Relaxed structures: InGa2As2Sb

The amount of Te in InGa2As2Sb was varied, by putting it in place of one As atom (next to 1 Ga and 3 In) in cells of 24 and 12 atoms. In each cell the atoms and the lattice relaxed.

Te substituting for As (next to 1 Ga and 3 In) in InGa2As2Sb (P3m1), 12.5% Te, relaxed in LDA (VASP):
{"group": "P3m1", "cell": {"a": 8.444, "c": 10.335}, "sites": [["As", "1b", "1/3", "2/3", 0.0764], ["As", "3d", 0.0038, 0.5019, 0.4246], ["As", "3d", 0.3341, 0.1671, 0.0711], ["Ga", "1a", 0, 0, 0.6849], ["Ga", "1c", "2/3", "1/3", 0.0058], ["Ga", "3d", 0.168, 0.336, 0.0103], ["Ga", "3d", 0.5011, 0.0022, 0.6608], ["In", "1b", "1/3", "2/3", 0.328], ["In", "3d", 0.3574, 0.1787, 0.3225], ["Sb", "1c", "2/3", "1/3", 0.7504], ["Sb", "3d", 0.1699, 0.3399, 0.7537], ["Te", "1a", 0, 0, 0.4257]]}

Te substituting for As (next to 1 Ga and 3 In) in InGa2As2Sb (P3m1), 25% Te, relaxed in LDA (VASP):
12
Lattice="2.1007 0 3.6386 -4.2015 0 0 0 -21.3692 0" pbc="T T T"
Ga 0 -21.169 0
Sb 0 -18.55 0
Ga 0 -10.975 0
Sb 0 -8.311 0
In -2.101 -14.28 1.213
As -2.101 -11.651 1.213
In -2.101 -3.162 1.213
As -2.101 -0.516 1.213
Ga 0 -17.628 2.426
As 0 -15.2 2.426
Ga 0 -7.423 2.426
Te 0 -4.691 2.426
